Relaxed structures: In2GaPAs2

In In2GaPAs2 at 2 GPa, every In atom was replaced by Al or Sb. Each began in the structure of In2GaPAs2, and the atoms and the lattice relaxed at 2 GPa within its symmetry.

In2GaPAs2 (Immm), at 2 GPa, relaxed in r2SCAN (VASP):
{"group": "Immm", "cell": {"a": 3.842, "b": 5.512, "c": 11.609}, "sites": [["As", "4i", 0, 0, 0.1565], ["Ga", "2b", 0, 0.5, 0.5], ["In", "4j", 0, 0.5, 0.1613], ["P", "2c", 0, 0, 0.5]]}

In2GaPAs2 (Immm), at 2 GPa, relaxed in PBE (SIESTA):
{"group": "Immm", "cell": {"a": 3.893, "b": 5.582, "c": 11.77}, "sites": [["As", "4i", 0, 0, 0.1566], ["Ga", "2b", 0, 0.5, 0.5], ["In", "4j", 0, 0.5, 0.1609], ["P", "2c", 0, 0, 0.5]]}

Al2GaPAs2 (Immm), at 2 GPa, relaxed in PBEsol (Quantum ESPRESSO):
{"group": "Immm", "cell": {"a": 3.575, "b": 5.149, "c": 11.235}, "sites": [["Al", "4j", 0, 0.5, 0.1533], ["As", "4i", 0, 0, 0.1748], ["Ga", "2b", 0, 0.5, 0.5], ["P", "2c", 0, 0, 0.5]]}

Al2GaPAs2 (Immm), at 2 GPa, relaxed in r2SCAN (VASP):
{"group": "Immm", "cell": {"a": 3.604, "b": 5.168, "c": 11.192}, "sites": [["Al", "4j", 0, 0.5, 0.1541], ["As", "4i", 0, 0, 0.1738], ["Ga", "2b", 0, 0.5, 0.5], ["P", "2c", 0, 0, 0.5]]}

Al2GaPAs2 (Immm), at 2 GPa, relaxed in PBE (SIESTA):
{"group": "Immm", "cell": {"a": 3.632, "b": 5.213, "c": 11.41}, "sites": [["Al", "4j", 0, 0.5, 0.1525], ["As", "4i", 0, 0, 0.1765], ["Ga", "2b", 0, 0.5, 0.5], ["P", "2c", 0, 0, 0.5]]}

Sb2GaPAs2 (Immm), at 2 GPa, relaxed in PBEsol (Quantum ESPRESSO):
{"group": "Immm", "cell": {"a": 3.893, "b": 5.569, "c": 11.578}, "sites": [["As", "4i", 0, 0, 0.1557], ["Ga", "2b", 0, 0.5, 0.5], ["P", "2c", 0, 0, 0.5], ["Sb", "4j", 0, 0.5, 0.1634]]}

Sb2GaPAs2 (Immm), at 2 GPa, relaxed in r2SCAN (VASP):
{"group": "Immm", "cell": {"a": 3.912, "b": 5.598, "c": 11.669}, "sites": [["As", "4i", 0, 0, 0.1565], ["Ga", "2b", 0, 0.5, 0.5], ["P", "2c", 0, 0, 0.5], ["Sb", "4j", 0, 0.5, 0.1632]]}

Sb2GaPAs2 (Immm), at 2 GPa, relaxed in PBE (SIESTA):
{"group": "Immm", "cell": {"a": 3.965, "b": 5.673, "c": 11.818}, "sites": [["As", "4i", 0, 0, 0.1565], ["Ga", "2b", 0, 0.5, 0.5], ["P", "2c", 0, 0, 0.5], ["Sb", "4j", 0, 0.5, 0.1627]]}
